Tetragonal KYNb2O6 from first principles

This crystal was derived from KLaHf2O6 (P4/mmm; itself made from BaTiO3 by substitution) by replacing La by Y, then replacing Hf by Nb.

We optimised the atoms and lattice with plane-wave r2SCAN in VASP, keeping the symmetry. For comparison we relaxed it with PBE (VASP) and the machine-learned potential MACE-MPA-0.

Computing times, on virtual CPUs of a shared server
Method | k-points | One run
r2SCAN (VASP) | 8×8×4 | 3.2 min on 2 CPUs
PBE (VASP) | 8×8×4 | 5.9 min on 1 CPU
TPSS (VASP) | 8×8×4 | 4.3 min on 2 CPUs
MACE-MPA-0 | n/a | under 1 s on 1 CPU
One run is the wall time to compute the 10-atom cell from scratch, at fixed geometry with those k-points, plus any analysis of its bands, orbitals and charges, which differs between methods.

A machine-learned potential finds that this structure, once disturbed, distorts and gains at least 67 meV per atom. The density of states is a broadened average over interpolated bands, and can be 20% or more from the value at the Fermi level itself.

Property | Method and value
Formation energy (eV/atom) | r2SCAN gives −2.918, PBE gives −2.648, MACE-MPA-0 gives −2.705
Volume per atom (Å³) | r2SCAN gives 12.82, PBE gives 13.04, MACE-MPA-0 gives 13.24
Bulk modulus (GPa) | MACE-MPA-0 gives 177
Density of states at E_F (states/eV per atom) | r2SCAN gives 0.30, PBE gives 0.31

It has no band gap in r2SCAN, and the states at the Fermi level are mainly Nb d.

At 0 K, MACE-MPA-0 finds it unstable, with imaginary vibration at the zone centre (down to 124i cm⁻¹).

data_KYNb2O6
_symmetry_space_group_name_H-M 'P4/mmm'
_symmetry_Int_Tables_number 123
_cell_length_a 4.021
_cell_length_b 4.021
_cell_length_c 7.926
_cell_angle_alpha 90
_cell_angle_beta 90
_cell_angle_gamma 90
loop_
_atom_site_label
_atom_site_fract_x
_atom_site_fract_y
_atom_site_fract_z
O1 0 0 0
O2 0 0.5 0.2784
O3 0 0 0.5
K1 0.5 0.5 0
Y1 0.5 0.5 0.5
Nb1 0 0 0.252